Relaxed structures: ZrIr

One point defect at a time was put into ZrIr: Ir-on-Zr antisite (14-fold site); Zr-on-Ir antisite (14-fold site); Ir vacancy (11-fold site). The perfect cell has 32 atoms. Its lattice was held, and the atoms relaxed.

ZrIr (P21/m), relaxed in r2SCAN:
{"group": "P2_1/m", "cell": {"a": 3.428, "b": 4.338, "c": 9.993, "beta": 99.88}, "sites": [["Ir", "2e", 0.3322, 0.75, 0.6645], ["Ir", "2e", 0.4435, 0.25, 0.8872], ["Zr", "2e", 0.0612, 0.25, 0.1224], ["Zr", "2e", 0.1952, 0.75, 0.3903]]}

ZrIr (P21/m), relaxed in PBEsol:
{"group": "P2_1/m", "cell": {"a": 3.406, "b": 4.312, "c": 9.9, "beta": 99.9}, "sites": [["Ir", "2e", 0.3322, 0.75, 0.6645], ["Ir", "2e", 0.4432, 0.25, 0.8866], ["Zr", "2e", 0.0612, 0.25, 0.1221], ["Zr", "2e", 0.195, 0.75, 0.39]]}

A neutral Ir-on-Zr antisite (14-fold site) in ZrIr (P21/m), 32-atom cell, relaxed in r2SCAN:
32
Lattice="-6.8556 0 4.3376 -6.8556 0 -4.3376 -1.7139 -9.8454 4.3376" pbc="T T T"
Zr -6.85 -1.18 -3.248
Zr -6.853 -3.855 -1.084
Ir -8.348 -1.167 -1.084
Ir -5.062 -1.133 -1.084
Zr -10.28 -1.068 0.846
Ir -10.301 -8.663 1.065
Ir -6.847 -8.67 1.098
Zr -11.997 -6.046 1.094
Zr -8.578 -6.018 1.097
Zr -5.141 -6.046 1.074
Ir -11.977 -3.298 1.073
Ir -8.586 -3.302 1.07
Ir -5.122 -3.298 1.095
Ir -1.731 -3.302 1.098
Zr -6.85 -1.18 1.079
Zr -3.424 -1.068 1.322
Ir -11.988 -8.927 3.253
Zr -5.148 -8.692 3.253
Zr -8.594 -8.625 3.253
Ir -13.615 -6.611 3.253
Ir -10.384 -6.605 3.253
Ir -6.85 -6.534 3.253
Ir -3.433 -6.541 3.253
Zr -3.431 -3.871 3.253
Zr -10.28 -3.753 3.253
Zr -6.85 -3.814 3.253
Ir -8.64 -1.136 3.253
Ir -5.359 -1.145 3.253
Ir -10.301 -8.663 5.441
Ir -6.847 -8.67 5.408
Zr -8.578 -6.018 5.409
Zr -8.554 -8.629 7.591

A neutral Ir-on-Zr antisite (14-fold site) in ZrIr (P21/m), 32-atom cell, relaxed in PBEsol:
32
Lattice="-6.812 0 4.3124 -6.812 0 -4.3124 -1.703 -9.7528 4.3124" pbc="T T T"
Zr -6.807 -1.165 -3.228
Zr -6.808 -3.821 -1.078
Ir -8.303 -1.183 -1.078
Ir -5.031 -1.124 -1.078
Zr -10.214 -1.056 0.851
Ir -10.234 -8.566 1.058
Ir -6.804 -8.573 1.092
Zr -11.92 -5.988 1.08
Zr -8.523 -5.969 1.089
Zr -5.108 -5.988 1.076
Ir -11.901 -3.267 1.071
Ir -8.531 -3.27 1.069
Ir -5.089 -3.267 1.086
Ir -1.719 -3.27 1.087
Zr -6.807 -1.165 1.072
Zr -3.402 -1.056 1.305
Ir -11.91 -8.844 3.234
Zr -8.55 -8.555 3.234
Zr -5.115 -8.606 3.234
Ir -13.524 -6.549 3.234
Ir -10.322 -6.539 3.234
Ir -6.815 -6.475 3.234
Ir -3.403 -6.478 3.234
Zr -6.81 -3.777 3.234
Zr -3.407 -3.823 3.234
Zr -10.216 -3.721 3.234
Ir -5.318 -1.157 3.234
Ir -8.585 -1.128 3.234
Ir -10.234 -8.566 5.411
Ir -6.804 -8.573 5.377
Zr -8.523 -5.969 5.379
Zr -8.492 -8.557 7.547

A neutral Zr-on-Ir antisite (14-fold site) in ZrIr (P21/m), 32-atom cell, relaxed in r2SCAN:
32
Lattice="-6.8556 0 4.3376 -6.8556 0 -4.3376 -1.7139 -9.8454 4.3376" pbc="T T T"
Zr -6.913 -1.192 -3.405
Zr -6.905 -3.873 -1.084
Zr -5.142 -1.293 -1.084
Ir -8.368 -1.11 -1.084
Zr -10.227 -1.193 0.935
Ir -10.283 -8.69 1.083
Ir -6.855 -8.742 1.101
Zr -11.997 -5.991 1.091
Zr -8.569 -6.012 1.09
Zr -5.141 -5.991 1.078
Ir -11.997 -3.268 1.07
Ir -8.57 -3.335 1.084
Ir -5.141 -3.268 1.099
Ir -1.714 -3.335 1.085
Zr -6.913 -1.192 1.236
Zr -3.372 -1.193 1.234
Zr -12.004 -8.599 3.253
Zr -8.581 -8.617 3.253
Zr -5.128 -8.614 3.253
Ir -13.712 -6.543 3.253
Ir -10.285 -6.534 3.253
Ir -6.848 -6.527 3.253
Ir -3.437 -6.528 3.253
Zr -10.235 -3.872 3.253
Zr -6.855 -3.883 3.253
Zr -3.422 -3.876 3.253
Ir -8.775 -1.113 3.253
Ir -5.141 -1.104 3.253
Ir -10.283 -8.69 5.423
Ir -6.855 -8.742 5.406
Zr -8.569 -6.012 5.417
Zr -8.565 -8.599 7.591

A neutral Zr-on-Ir antisite (14-fold site) in ZrIr (P21/m), 32-atom cell, relaxed in PBEsol:
32
Lattice="-6.812 0 4.3124 -6.812 0 -4.3124 -1.703 -9.7528 4.3124" pbc="T T T"
Zr -6.856 -1.179 -3.358
Zr -6.848 -3.815 -1.078
Zr -5.109 -1.249 -1.078
Ir -8.358 -1.12 -1.078
Ir -11.919 -3.258 1.039
Zr -10.175 -1.178 0.958
Ir -10.217 -8.611 1.076
Ir -6.813 -8.628 1.086
Zr -8.515 -5.96 1.083
Zr -11.921 -5.942 1.077
Zr -5.109 -5.942 1.079
Ir -8.517 -3.299 1.079
Ir -5.107 -3.258 1.117
Ir -1.705 -3.299 1.077
Zr -6.856 -1.179 1.202
Zr -3.363 -1.178 1.198
Zr -8.529 -8.551 3.234
Zr -11.926 -8.53 3.234
Zr -5.096 -8.547 3.234
Ir -13.62 -6.473 3.234
Ir -10.223 -6.474 3.234
Ir -6.814 -6.473 3.234
Ir -3.405 -6.471 3.234
Zr -10.182 -3.819 3.234
Zr -6.821 -3.834 3.234
Zr -3.389 -3.829 3.234
Ir -8.678 -1.123 3.234
Ir -5.108 -1.091 3.234
Ir -10.217 -8.611 5.393
Ir -6.813 -8.628 5.382
Zr -8.515 -5.96 5.386
Zr -8.508 -8.533 7.547

A neutral Ir vacancy (11-fold site) in ZrIr (P21/m), 32-atom cell, relaxed in r2SCAN:
31
Lattice="-6.8556 0 4.3376 -6.8556 0 -4.3376 -1.7139 -9.8454 4.3376" pbc="T T T"
Zr -6.849 -1.223 -3.239
Zr -6.862 -3.848 -1.084
Ir -8.514 -1.111 -1.084
Ir -5.093 -1.116 -1.084
Zr -10.283 -1.177 0.995
Ir -10.276 -8.714 1.108
Ir -6.858 -8.73 1.081
Zr -12.033 -6.02 1.069
Zr -8.545 -6.031 1.081
Zr -5.178 -6.02 1.1
Ir -11.966 -3.328 1.086
Ir -8.604 -3.336 1.087
Ir -5.11 -3.328 1.083
Ir -1.748 -3.336 1.082
Zr -6.849 -1.223 1.07
Zr -3.428 -1.177 1.173
Zr -5.144 -8.685 3.253
Zr -8.615 -8.574 3.253
Zr -11.927 -8.525 3.253
Ir -3.429 -6.574 3.253
Ir -13.764 -6.545 3.253
Ir -6.812 -6.545 3.253
Zr -3.427 -3.904 3.253
Zr -6.855 -3.843 3.253
Zr -10.284 -3.667 3.253
Ir -8.634 -1.145 3.253
Ir -5.179 -1.097 3.253
Ir -10.276 -8.714 5.398
Ir -6.858 -8.73 5.426
Zr -8.545 -6.031 5.426
Zr -8.575 -8.686 7.591

A neutral Ir vacancy (11-fold site) in ZrIr (P21/m), 32-atom cell, relaxed in PBEsol:
31
Lattice="-6.812 0 4.3124 -6.812 0 -4.3124 -1.703 -9.7528 4.3124" pbc="T T T"
Zr -6.806 -1.207 -3.22
Zr -6.823 -3.806 -1.078
Ir -8.466 -1.107 -1.078
Ir -5.067 -1.106 -1.078
Zr -10.218 -1.165 0.998
Ir -10.21 -8.628 1.099
Ir -6.815 -8.641 1.075
Zr -11.95 -5.968 1.074
Zr -8.496 -5.979 1.084
Zr -5.138 -5.968 1.082
Ir -11.89 -3.295 1.081
Ir -8.548 -3.302 1.082
Ir -5.078 -3.295 1.075
Ir -1.736 -3.302 1.074
Zr -6.806 -1.207 1.064
Zr -3.406 -1.165 1.159
Zr -5.111 -8.603 3.234
Zr -8.562 -8.493 3.234
Zr -11.849 -8.448 3.234
Ir -13.682 -6.482 3.234
Ir -6.763 -6.48 3.234
Ir -3.407 -6.513 3.234
Zr -3.405 -3.859 3.234
Zr -6.806 -3.801 3.234
Zr -10.218 -3.655 3.234
Ir -8.574 -1.142 3.234
Ir -5.141 -1.089 3.234
Ir -10.21 -8.628 5.369
Ir -6.815 -8.641 5.394
Zr -8.496 -5.979 5.384
Zr -8.521 -8.607 7.547
